Cubic AgAu2Bi from first principles

This crystal was derived from AgCu2Sn (F-43m; itself made from Cu3Sn by substitution) by replacing Cu by Au, then replacing Sn by Bi.

The geometry is from PBEsol (GPAW, 550 eV cutoff) under symmetry constraints. Values from the machine-learned potential SevenNet-0, r2SCAN (VASP) and PBE (VASP) follow a separate relaxation.

Computing times, on virtual CPUs of a shared server
Method | k-points | One run
PBEsol (GPAW) | 10×10×10 | 1.8 min on 2 CPUs
PBE (VASP) | 10×10×10 | not given
r2SCAN (VASP) | 10×10×10 | not given
SevenNet-0 | n/a | under 1 s on 1 CPU
One run is the wall time to compute the 4-atom cell from scratch, at fixed geometry with those k-points, plus any analysis of its bands, orbitals and charges, which differs between methods.

A machine-learned potential finds that this structure, once disturbed, distorts and gains at least 116 meV per atom. The density of states is a broadened average over interpolated bands, and can be 20% or more from the value at the Fermi level itself. The Fermi velocity is from interpolated bands, which at times puts it 10 to 20% too low.

The crystal is cubic (F-43m). Its primitive cell in extended XYZ format, in Å:
4
Lattice="0 3.4183 3.4183 3.4183 0 3.4183 3.4183 3.4183 0" pbc="T T T"
Au 3.418 3.418 3.418
Au 1.709 1.709 1.709
Ag 5.128 5.128 5.128
Bi 0 0 0

At 0 K, SevenNet-0 finds it unstable against strain. In PBEsol it is unstable against its elements.

Formation energy (eV/atom): PBEsol gives 0.096, SevenNet-0 gives 0.075, PBE gives 0.094
Volume per atom (Å³): PBEsol gives 19.97, SevenNet-0 gives 21.09, r2SCAN gives 20.57, PBE gives 21.07
Density of states at E_F (states/eV per atom): PBEsol gives 0.40, r2SCAN gives 0.37, PBE gives 0.40
Mean Fermi velocity (10⁵ m/s): PBEsol gives 9.9, r2SCAN gives 10.3, PBE gives 10.0

It has no band gap in PBEsol.